Relaxed structures from a DFT study of Mg on Hf's site in HfO2 (P21/c)

They can include metastable forms, forms that only their symmetry keeps from distorting, and reference structures, such as a clean host or a free molecule. Many lattices were held, and may come from another functional.

A supercell with the defect (23 Hf, 1 Mg and 48 O atoms, charge -2), relaxed in r2SCAN:
72
Lattice="5.95 -5.1583 -5.2013 5.95 5.1583 -5.2013 9.3195 0 5.1823" pbc="T T T"
Mg 12.851 0.157 -8.831
O 11.175 1.338 -7.888
O 11.683 -1.372 -7.684
O 8.414 0.848 -6.987
O 13.537 0.857 -6.937
Hf 10.182 -0.204 -6.755
Hf 15.201 -0.218 -6.764
Hf 12.361 2.317 -6.32
Hf 7.256 2.386 -6.273
Hf 7.277 -2.833 -6.247
O 8.991 -1.718 -6.034
O 14.077 -1.743 -6.014
O 9 3.419 -6.03
O 10.802 1.229 -5.311
O 15.884 1.256 -5.32
O 11.294 -1.259 -5.095
O 16.373 -1.253 -5.099
O 6.2 -1.236 -5.094
O 6.185 3.909 -5.127
O 7.983 -3.418 -4.405
O 8 1.724 -4.393
O 13.081 1.736 -4.377
Hf 9.664 -2.393 -4.148
Hf 14.818 -2.369 -4.13
Hf 9.719 2.819 -4.117
Hf 14.806 2.798 -4.138
Hf 6.834 0.217 -3.693
Hf 11.913 0.21 -3.697
Hf 17.008 0.22 -3.692
O 13.644 -0.857 -3.431
O 18.718 -0.853 -3.448
O 8.564 -0.838 -3.423
O 8.612 4.278 -3.401
O 10.369 -3.827 -2.725
O 5.274 1.31 -2.727
O 10.357 1.333 -2.719
O 15.434 1.336 -2.724
O 5.799 -1.334 -2.501
O 10.854 -1.325 -2.493
O 15.933 -1.338 -2.502
O 10.912 3.824 -2.496
O 12.662 -4.301 -1.802
O 2.503 0.839 -1.801
O 7.572 0.859 -1.793
O 12.661 0.858 -1.803
Hf 4.219 -0.236 -1.534
Hf 9.292 -0.215 -1.532
Hf 14.38 -0.227 -1.529
Hf 11.498 -2.799 -1.095
Hf 6.392 2.372 -1.094
Hf 11.509 2.373 -1.092
O 8.128 -1.719 -0.825
O 13.194 -1.704 -0.83
O 13.208 3.455 -0.831
O 14.942 -3.836 -0.218
O 4.845 1.243 -0.127
O 9.94 1.25 -0.131
O 15.016 1.248 -0.132
O 5.343 -1.248 0.097
O 10.43 -1.244 0.093
O 12.225 -3.434 0.799
O 7.146 1.719 0.812
O 12.255 1.725 0.791
Hf 13.999 -2.427 1.064
Hf 13.993 2.84 1.059
Hf 5.979 0.21 1.514
Hf 11.103 0.212 1.491
O 12.81 -0.878 1.763
O 7.71 -0.847 1.773
O 9.531 1.311 2.445
O 10.016 -1.332 2.676
Hf 8.462 -0.201 3.686

A supercell with the defect (47 Hf, 1 Mg and 96 O atoms, charge -2), relaxed in r2SCAN:
144
Lattice="-4.2297 10.3166 -5.1886 -4.2297 -10.3166 -5.1886 -6.8102 0 10.3962" pbc="T T T"
Mg -7.512 0.158 -8.806
O -8.677 -1.376 -7.66
O -6.837 -4.303 -6.975
O -6.829 0.854 -6.902
Hf -10.165 -0.202 -6.733
Hf -8.01 -2.79 -6.281
Hf -7.996 2.325 -6.297
O -6.283 -1.746 -5.991
O -6.279 3.438 -6.003
O -4.566 -8.997 -5.379
O -4.48 -3.905 -5.297
O -9.569 1.246 -5.273
O -4.467 1.257 -5.293
O -4.481 6.401 -5.299
O -9.064 -1.247 -5.069
O -7.27 -3.436 -4.361
O -7.261 6.889 -4.371
O -7.284 1.745 -4.346
Hf -5.504 -7.581 -4.101
Hf -10.632 -2.363 -4.113
Hf -5.549 -2.363 -4.11
Hf -5.552 2.787 -4.115
Hf -5.51 7.992 -4.11
Hf -8.412 -4.954 -3.665
Hf -3.345 -4.942 -3.676
Hf -8.436 0.221 -3.666
Hf -3.342 0.213 -3.676
Hf -8.423 5.382 -3.676
Hf -3.341 5.374 -3.678
O -6.702 -6.029 -3.399
O -11.792 -0.855 -3.402
O -6.714 -0.848 -3.406
O -6.709 4.308 -3.407
O -4.958 -8.973 -2.665
O -9.991 -3.832 -2.701
O -4.909 -3.83 -2.701
O -10.001 1.333 -2.687
O -4.92 1.323 -2.704
O -4.909 6.464 -2.713
O -4.388 -6.482 -2.487
O -9.5 -1.334 -2.476
O -4.419 -1.331 -2.482
O -9.499 3.829 -2.477
O -4.415 3.817 -2.485
O -7.694 -4.315 -1.768
O -2.607 -4.297 -1.779
O -12.78 0.844 -1.779
O -7.708 0.846 -1.761
O -2.624 0.85 -1.785
O -7.697 6.006 -1.773
Hf -5.964 -5.386 -1.519
Hf -11.07 -0.222 -1.5
Hf -5.98 -0.214 -1.511
Hf -5.971 4.943 -1.518
Hf -8.866 -2.804 -1.07
Hf -3.764 -2.79 -1.069
Hf -8.872 2.368 -1.06
Hf -3.763 2.363 -1.073
Hf -8.85 7.525 -1.068
O -7.14 -6.887 -0.807
O -12.219 -1.74 -0.81
O -7.142 -1.735 -0.813
O -2.077 -1.701 -0.81
O -7.143 3.429 -0.811
O -2.076 3.455 -0.808
O -7.137 8.59 -0.809
O -10.413 -3.928 -0.104
O -5.339 -3.905 -0.106
O -10.427 1.241 -0.095
O -5.346 1.251 -0.106
O -10.427 6.408 -0.096
O -5.336 6.407 -0.111
O -9.928 -6.417 0.126
O -4.847 -6.398 0.113
O -9.923 -1.254 0.118
O -4.852 -1.245 0.115
O -9.933 3.906 0.119
O -4.849 3.912 0.115
O -8.122 -8.586 0.822
O -13.216 -3.442 0.825
O -8.129 -3.433 0.829
O -13.242 1.745 0.823
O -8.129 1.727 0.827
O -3.053 1.733 0.822
O -8.126 6.879 0.824
Hf -6.397 -7.519 1.085
Hf -6.408 -2.367 1.085
Hf -11.51 -2.341 1.109
Hf -11.563 2.761 1.084
Hf -6.41 2.795 1.085
Hf -9.299 -4.948 1.535
Hf -9.301 0.21 1.534
Hf -4.2 0.217 1.523
Hf -9.307 5.368 1.535
O -7.568 -6.006 1.788
O -12.607 -0.875 1.817
O -2.499 -0.854 1.778
O -7.563 -0.846 1.782
O -12.652 4.331 1.793
O -7.576 4.305 1.787
O -10.859 -3.828 2.505
O -5.763 -3.828 2.492
O -10.845 1.333 2.505
O -5.772 1.332 2.489
O -10.861 6.501 2.503
O -10.367 -6.493 2.724
O -10.304 -1.333 2.724
O -5.274 -1.334 2.711
O -10.364 3.834 2.73
O -5.275 3.825 2.713
O -10.351 8.993 2.7
O -8.556 -4.302 3.424
O -3.48 0.841 3.419
O -8.546 0.86 3.42
O -8.564 6.011 3.422
Hf -11.929 -5.385 3.699
Hf -6.836 -5.378 3.69
Hf -11.974 -0.215 3.658
Hf -6.834 -0.216 3.679
Hf -11.927 4.942 3.694
Hf -6.847 4.946 3.684
Hf -9.727 -2.787 4.125
Hf -9.728 2.361 4.125
Hf -4.625 2.359 4.115
Hf -9.74 7.553 4.141
Hf -9.73 -7.993 4.17
O -8 -6.882 4.375
O -7.993 -1.726 4.386
O -7.999 3.431 4.39
O -6.19 1.247 5.082
O -10.794 -6.391 5.316
O -10.794 -1.253 5.319
O -5.696 -1.25 5.303
O -10.786 3.907 5.319
O -10.812 9.06 5.278
O -8.988 -3.424 6.021
O -8.978 1.72 6.018
Hf -7.268 -2.355 6.285
Hf -7.259 2.791 6.289
Hf -5.056 0.216 6.711
O -8.432 -0.854 6.986
O -8.432 4.296 6.988
O -6.615 1.316 7.664
Hf -7.679 -0.201 8.906

A supercell with the defect (23 Hf, 1 Mg and 48 O atoms, charge -2), relaxed in HSE06:
72
Lattice="5.9533 -5.1465 -5.1997 5.9533 5.1465 -5.1997 9.3196 0 5.1751" pbc="T T T"
Mg 12.862 0.158 -8.828
O 11.184 1.335 -7.884
O 11.675 -1.373 -7.677
O 8.423 0.858 -6.997
O 13.554 0.871 -6.947
Hf 10.183 -0.202 -6.755
Hf 15.206 -0.217 -6.765
Hf 12.367 2.312 -6.318
Hf 7.259 2.381 -6.268
Hf 7.28 -2.825 -6.244
O 8.985 -1.7 -6.019
O 14.071 -1.725 -6.001
O 8.995 3.423 -6.015
O 10.813 1.227 -5.311
O 15.896 1.255 -5.322
O 11.289 -1.258 -5.092
O 16.369 -1.252 -5.099
O 6.195 -1.234 -5.09
O 6.178 3.896 -5.127
O 7.995 -3.42 -4.42
O 8.009 1.707 -4.405
O 13.092 1.719 -4.39
Hf 9.666 -2.387 -4.15
Hf 14.819 -2.364 -4.134
Hf 9.72 2.81 -4.119
Hf 14.807 2.792 -4.142
Hf 6.837 0.216 -3.69
Hf 11.918 0.209 -3.695
Hf 17.012 0.22 -3.693
O 13.637 -0.868 -3.419
O 18.714 -0.862 -3.44
O 8.557 -0.849 -3.409
O 8.608 4.252 -3.387
O 10.378 -3.82 -2.728
O 5.282 1.303 -2.728
O 10.366 1.328 -2.721
O 15.443 1.331 -2.729
O 5.793 -1.33 -2.499
O 10.849 -1.32 -2.492
O 15.927 -1.332 -2.505
O 10.907 3.817 -2.495
O 12.671 -4.278 -1.818
O 2.51 0.85 -1.812
O 7.581 0.87 -1.808
O 12.671 0.868 -1.818
Hf 4.217 -0.236 -1.535
Hf 9.291 -0.215 -1.535
Hf 14.38 -0.226 -1.533
Hf 11.501 -2.792 -1.096
Hf 6.393 2.366 -1.093
Hf 11.512 2.368 -1.092
O 8.12 -1.701 -0.812
O 13.188 -1.687 -0.82
O 13.2 3.461 -0.82
O 14.947 -3.822 -0.23
O 4.851 1.241 -0.129
O 9.949 1.249 -0.136
O 15.025 1.247 -0.138
O 5.333 -1.246 0.098
O 10.422 -1.243 0.091
O 12.234 -3.438 0.782
O 7.154 1.702 0.796
O 12.263 1.71 0.774
Hf 13.998 -2.422 1.056
Hf 13.991 2.833 1.052
Hf 5.979 0.209 1.514
Hf 11.105 0.211 1.489
O 7.701 -0.857 1.784
O 12.802 -0.888 1.77
O 9.538 1.306 2.438
O 10.008 -1.327 2.672
Hf 8.459 -0.2 3.679

A supercell with the defect (23 Hf, 1 Mg and 48 O atoms, charge -2), relaxed in PBEsol:
72
Lattice="5.9388 -5.1564 -5.1834 5.9388 5.1564 -5.1834 9.2859 0 5.1461" pbc="T T T"
Mg 12.814 0.167 -8.809
O 11.142 1.342 -7.853
O 11.663 -1.373 -7.669
O 8.388 0.828 -6.946
O 13.495 0.837 -6.894
Hf 10.165 -0.209 -6.733
Hf 15.171 -0.223 -6.747
Hf 12.324 2.313 -6.3
Hf 7.256 -2.835 -6.225
Hf 7.235 2.379 -6.25
O 14.051 -1.764 -6.021
O 8.979 -1.737 -6.032
O 8.987 3.4 -6.027
O 10.768 1.228 -5.287
O 15.837 1.253 -5.303
O 11.271 -1.254 -5.093
O 6.193 -1.234 -5.086
O 16.334 -1.248 -5.104
O 6.176 3.903 -5.119
O 7.957 -3.395 -4.375
O 7.971 1.743 -4.363
O 13.035 1.756 -4.352
Hf 9.647 -2.384 -4.139
Hf 14.783 -2.364 -4.129
Hf 9.7 2.824 -4.109
Hf 14.77 2.803 -4.136
Hf 6.812 0.222 -3.682
Hf 11.877 0.216 -3.691
Hf 16.956 0.225 -3.692
O 18.674 -0.836 -3.47
O 8.551 -0.817 -3.433
O 13.616 -0.836 -3.449
O 8.601 4.3 -3.414
O 10.335 -3.823 -2.713
O 5.253 1.313 -2.71
O 10.322 1.336 -2.707
O 15.385 1.339 -2.719
O 5.789 -1.337 -2.505
O 10.828 -1.328 -2.505
O 15.894 -1.339 -2.518
O 10.887 3.819 -2.505
O 12.617 -4.319 -1.79
O 2.488 0.821 -1.779
O 7.54 0.839 -1.776
O 12.615 0.837 -1.792
Hf 4.212 -0.241 -1.532
Hf 9.27 -0.221 -1.536
Hf 14.343 -0.232 -1.54
Hf 11.458 -2.804 -1.102
Hf 6.367 2.366 -1.095
Hf 11.468 2.366 -1.099
O 13.166 -1.724 -0.859
O 13.176 3.435 -0.86
O 8.112 -1.736 -0.846
O 14.897 -3.845 -0.22
O 4.823 1.24 -0.121
O 9.903 1.246 -0.131
O 14.963 1.243 -0.139
O 5.332 -1.245 0.082
O 10.404 -1.242 0.071
O 12.179 -3.413 0.798
O 7.111 1.74 0.818
O 12.207 1.742 0.788
Hf 13.96 -2.419 1.041
Hf 13.951 2.84 1.035
Hf 5.951 0.216 1.501
Hf 11.06 0.217 1.472
O 12.776 -0.859 1.722
O 7.692 -0.826 1.738
O 9.492 1.314 2.434
O 9.987 -1.333 2.642
Hf 8.435 -0.206 3.656
